Cubic TaIn3 from first principles

This crystal was modelled from Ta (Im-3m) by replacing 75% of the Ta by In in an ordered pattern.

The geometry is from PBE (VASP, 450 eV cutoff) under symmetry constraints.

Computing times, on virtual CPUs of a shared server
Method | k-points | One run
PBE (VASP) | 10×10×10 | 77 s on 1 CPU
One run is the wall time to compute the 4-atom cell from scratch, at fixed geometry with those k-points, plus any analysis of its bands, orbitals and charges, which differs between methods.

A machine-learned potential finds that this structure, once disturbed, distorts and gains at least 300 meV per atom. The plasma energy is the unscreened one, from the bands' slopes on the Fermi surface, which was sampled on a fine grid of its own, and not on the k-mesh. It is not the plasmon's energy, which is shifted by transitions between bands. Among metals that have been measured, Drude fits to optical data mostly come within 10% of such values for simple and noble metals. They are up to about 40% lower for transition metals and their compounds, and lower still for strongly correlated ones. Spin-orbit coupling can matter with Ta: in tests on metals with 5d elements, it lowered the plasma energy by 5% typically and 17% at most. The product ρλ of resistivity and mean free path follows from the Fermi surface alone, which was sampled on a fine grid of its own, and not on the k-mesh. It assumes one mean free path λ for all electrons, and gives neither ρ nor λ by itself. The smaller it is, the less resistivity a thin film's or wire's surfaces add. As a guide to real films it is rough: among metals that have been measured, fits to resistivity against thickness match it for some, and are larger for most, at times tenfold. Spin-orbit coupling can matter with Ta: in tests on W and Pt, it raised ρλ by 10 to 25%.

Formation energy (eV/atom): PBE gives 0.675
Volume per atom (Å³): PBE gives 23.00
Drude plasma energy (mean over directions), in eV: PBE gives 4.83
Resistivity times mean free path, ρλ (mean over directions), in 10⁻¹⁶ Ω m²: PBE gives 7.89

It has no band gap in PBE, and the states at the Fermi level are mainly Ta d.

At 0 K, PBE finds it unstable against strain. In PBE it is unstable against its elements.

The crystal is cubic (Fm-3m). Its primitive cell in POSCAR format:
TaIn3
1.0
-3.583 -3.583 0
0 -3.583 -3.583
3.583 0 3.583
Ta In
1 3
Direct
0 0 0
0.25 0.25 0.75
0.5 0.5 0.5
0.75 0.75 0.25